PuO (R-3m)

The starting structure is Materials Project mp-806.

Structure relaxed by PBEsol in our DFT code. Also run on that structure: r2SCAN (VASP).

Computing times, on virtual CPUs of a shared AMD EPYC server
Method | k-points | One run
PBEsol (our DFT code) | 12×12×12 | 84 s on 1 CPU
TM (VASP) | 12×12×12 | not given
r2SCAN (VASP) | 12×12×12 | not given
HSE06 (our DFT code) | 10×10×10 | 2 min on 16 CPUs
One run is the wall time to compute the 4-atom cell from scratch, at fixed geometry with those k-points, plus any analysis of its bands, orbitals and charges, which differs between methods.

A false metallic state tends to favour parallel spins. Real UO2, for one, is an antiferromagnet, and NpO2 and PuO2 have no ordered moment. Spin-orbit coupling is strong in a 5f shell, and a method leaves it out unless its name or settings say otherwise. Spin-orbit coupling splits 5f bands by about 1 eV, so the gaps, masses and densities of states of a method without it are rough. Energies that count from Pu use its fcc form with parallel spins, and not the stable α phase. PBEsol: Without a Hubbard U, the 5f levels lie too near the Fermi level, and PBEsol's volumes for magnetic 5f compounds are typically 4 to 5% below the measured ones. r2SCAN: A partly filled 5f shell can settle in one of several states, which need not be the lowest, nor the same in every cell. Bulk PuO was computed with one antiparallel order, which can lower its symmetry. At its relaxed geometry under PBEsol, the parallel order ends about 185 meV per magnetic atom higher, and no other order was tried.

{"space_group": "R-3m (No. 166, hexagonal axes)", "abc_angstrom": [3.376, 3.376, 8.558], "angles": [90, 90, 120], "sites": [["O", "3a", 0, 0, 0], ["Pu", "3b", 0, 0, 0.5]]}

Property | Method and value
Band gap (eV) | r2SCAN gives 0.11
Formation energy (eV/atom) | PBEsol gives −2.762
Volume per atom (Å³) | PBEsol gives 14.08
Bulk modulus (GPa) | PBEsol gives 164
Shear modulus (GPa) | PBEsol gives 99
Debye temperature from elasticity (K) | PBEsol gives 348

At 0 K, PBEsol finds no imaginary vibration at the zone centre. The machine-learned potential MACE-MPA-0 relaxes the crystal into a higher symmetry, or very nearly so.